Relaxed structures: ZnS

A uniaxial stress strained ZnS along [111]. Positive strain is tensile. The atoms and the rest of the lattice relaxed, so that the only stress is the imposed one.

ZnS (F-43m), +0.8% uniaxial strain along [111], relaxed in PBEsol (VASP):
{"group": "R3m", "cell": {"a": 3.782, "c": 9.356}, "sites": [["S", "3a", 0, 0, 0.7506], ["Zn", "3a", 0, 0, 0.9994]]}

ZnS (F-43m), +1.6% uniaxial strain along [111], relaxed in PBEsol (VASP):
{"group": "R3m", "cell": {"a": 3.775, "c": 9.43}, "sites": [["S", "3a", 0, 0, 0.2489], ["Zn", "3a", 0, 0, 0.0011]]}

ZnS (F-43m), +2.4% uniaxial strain along [111], relaxed in PBEsol (VASP):
{"group": "R3m", "cell": {"a": 3.768, "c": 9.504}, "sites": [["S", "3a", 0, 0, 0.2483], ["Zn", "3a", 0, 0, 0.0017]]}

ZnS (F-43m), +2.4% uniaxial strain along [111], other dimensions held, relaxed in PBEsol (VASP):
{"group": "R3m", "cell": {"a": 3.789, "c": 9.504}, "sites": [["S", "3a", 0, 0, 0.7513], ["Zn", "3a", 0, 0, 0.9987]]}
